Relaxed structures: CsHg2InTe4

One point defect at a time was put into CsHg2InTe4: Cs vacancy; Hg interstitial. The perfect cell has 32 atoms. Its lattice was held, and the atoms relaxed.

A neutral Cs vacancy in CsHg2InTe4 (I222), 32-atom cell, spin-polarized, relaxed in r2SCAN:
{"group": "F222", "cell": {"a": 14.753, "b": 18.475, "c": 19.675}, "sites": [["Cs", "4b", 0, 0, 0.5], ["Cs", "4c", 0.25, 0.25, 0.25], ["Cs", "4d", 0.25, 0.25, 0.75], ["Hg", "16k", 0.0007, 0.2487, 0.9157], ["Hg", "16k", 0.2477, 0.0008, 0.1653], ["In", "8g", 0, 0, 0.2503], ["In", "8h", 0.25, 0.25, 0.0005], ["Te", "16k", 0.1067, 0.0904, 0.1675], ["Te", "16k", 0.1107, 0.0885, 0.6674], ["Te", "16k", 0.14, 0.1612, 0.4168], ["Te", "16k", 0.1411, 0.1586, 0.9197]]}

A neutral Cs vacancy in CsHg2InTe4 (I222), 32-atom cell, spin-polarized, relaxed in PBEsol (doubtful):
{"group": "F222", "cell": {"a": 14.575, "b": 17.949, "c": 19.038}, "sites": [["Cs", "4b", 0, 0, 0.5], ["Cs", "4c", 0.25, 0.25, 0.25], ["Cs", "4d", 0.25, 0.25, 0.75], ["Hg", "16k", 0, 0.2476, 0.9138], ["Hg", "16k", 0.2476, 0.0022, 0.8375], ["In", "8g", 0, 0, 0.2485], ["In", "8h", 0.25, 0.25, 0.5007], ["Te", "16k", 0.1069, 0.0914, 0.1614], ["Te", "16k", 0.1082, 0.0926, 0.6657], ["Te", "16k", 0.1399, 0.1533, 0.92], ["Te", "16k", 0.1408, 0.1584, 0.4141]]}

A neutral Hg interstitial in CsHg2InTe4 (I222), 32-atom cell, relaxed in r2SCAN:
33
Lattice="7.3763 -9.2376 0 7.3763 9.2376 0 7.3763 0 9.8376" pbc="T T T"
Cs 7.373 -0.018 -0.001
In 3.688 4.594 0
In 11.064 4.607 0
Cs 7.379 9.219 0.001
Te 9.47 -2.987 1.628
Te 5.303 2.937 1.609
Te 12.658 2.951 1.629
Hg 7.376 4.6 1.606
Te 9.449 6.264 1.609
Hg 7.377 -4.638 1.718
Te 9.007 -7.571 3.309
Te 5.746 -1.701 3.308
Te 13.168 -1.644 3.287
Hg 3.689 -0.016 3.261
Hg 11.064 -0.019 3.264
Te 8.962 1.607 3.287
Cs 11.184 -4.637 4.919
In 7.376 -0.056 4.919
In 14.753 0.02 4.919
Cs 10.945 4.601 4.919
Hg 14.753 4.605 4.919
Te 9.007 -1.701 6.53
Te 13.122 1.667 6.528
Te 13.167 -7.631 6.551
Te 16.338 -1.644 6.55
Hg 11.064 -0.016 6.576
Hg 18.441 -0.019 6.574
Hg 14.752 4.6 8.119
Hg 14.753 -4.637 8.231
Te 12.679 -2.974 8.229
Te 9.45 2.937 8.229
Te 16.847 2.951 8.209
Te 12.659 6.251 8.21

A neutral Hg interstitial in CsHg2InTe4 (I222), 32-atom cell, relaxed in PBEsol:
33
Lattice="7.2876 -8.9745 0 7.2876 8.9745 0 7.2876 0 9.5192" pbc="T T T"
Cs 0.015 -0.018 0
Cs 7.272 -0.018 0
In 3.644 4.462 0
In 10.931 4.478 0
Te 9.363 -2.84 1.613
Te 5.23 2.796 1.605
Te 12.501 2.806 1.613
Hg 7.288 4.47 1.575
Te 9.345 6.144 1.606
Hg 7.288 -4.504 1.692
Te 13.015 -1.656 3.134
Hg 3.643 -0.018 3.134
Hg 10.931 -0.017 3.125
Te 8.847 1.622 3.134
Te 8.893 -7.29 3.172
Te 5.683 -1.719 3.173
Cs 11.034 -4.505 4.76
In 7.288 -0.049 4.76
In 14.575 0.015 4.76
Cs 10.828 4.47 4.76
Hg 14.575 4.467 4.76
Te 8.892 -1.719 6.346
Te 12.97 1.684 6.347
Te 13.016 -7.353 6.385
Te 16.135 -1.656 6.385
Hg 10.932 -0.018 6.385
Hg 18.219 -0.017 6.395
Hg 14.575 4.471 7.828
Hg 14.575 -4.505 7.945
Te 12.518 -2.831 7.914
Te 9.345 2.796 7.914
Te 16.649 2.806 7.907
Te 12.5 6.135 7.906
